Crystal record: BaPdGaSi2 (I4mm)

BaPdGaSi2 was built from BaPdGeSi2 (I4mm) by replacing Ge by Ga.

Method
We optimised the atoms and lattice with plane-wave r2SCAN in our DFT code, keeping the symmetry. For comparison we relaxed it with PBEsol (our DFT code).

Computing times, on virtual CPUs of a shared AMD EPYC server
Method | k-points | One run
r2SCAN (our DFT code) | 9×9×9 | 54 s on 1 CPU
PBEsol (our DFT code) | 9×9×9 | 35 s on 1 CPU
LAK (VASP) | 9×9×9 | not given
mBEEF (VASP) | 9×9×9 | not given
HSE06 (our DFT code) | 7×7×7 | 47 s on 4 CPUs
One run is the wall time to compute the 5-atom cell from scratch, at fixed geometry with those k-points, plus any analysis of its bands, orbitals and charges, which differs between methods.

The plasma energy is the unscreened one, from the bands' slopes on the Fermi surface, which was sampled on a fine grid of its own, and not on the k-mesh. It is not the plasmon's energy, which is shifted by transitions between bands. Among metals that have been measured, Drude fits to optical data mostly come within 10% of such values for simple and noble metals. They are up to about 40% lower for transition metals and their compounds, and lower still for strongly correlated ones. The mean over directions is a root mean square. The resistivity is only the part that phonons cause in a perfect, ordered crystal, by the Boltzmann equation with harmonic phonons and no thermal expansion. In tests, half of 74 compounds measured 1.1 to 2 times r2SCAN's value, or 1.2 to 2.1 times PBEsol's, in part from their defects. A quarter measured more, carbides often several times as much, and a few about a third less than was computed. The mean over directions is the inverse of the mean conductivity, and is near a polycrystal's value.

Properties
Property | Method and value
Formation energy (eV/atom) | r2SCAN gives −0.519, PBEsol gives −0.576
Volume per atom (Å³) | r2SCAN gives 20.72, PBEsol gives 20.04
Resistivity from phonons at 300 K (mean over directions), in μΩ cm | PBEsol gives 29.4
Drude plasma energy (mean over directions), in eV | r2SCAN gives 4.27, PBEsol gives 4.26

It has no band gap in r2SCAN. It has none in HSE06 either. LAK in the program VASP disagrees on the formation energy, giving −0.374 eV/atom.

Stability
At 0 K, r2SCAN finds an imaginary vibration in a supercell of 135 atoms, which may only come from too few k-points, though PBEsol finds no imaginary vibration in a supercell of 135 atoms.

Structure
The crystal is tetragonal (I4mm). Its primitive cell in JSON:
{"lattice_angstrom": [[-4.4385, 0.0, 0.0], [0.0, 4.4385, 0.0], [2.2192, -2.2192, -5.2599]], "species": ["Si", "Si", "Ga", "Pd", "Ba"], "fractional": [[0.7519, 0.2519, 0.5039], [0.2519, 0.7519, 0.5039], [0.3918, 0.3918, 0.7837], [0.6521, 0.6521, 0.3042], [0.0004, 0.0004, 0.0007]]}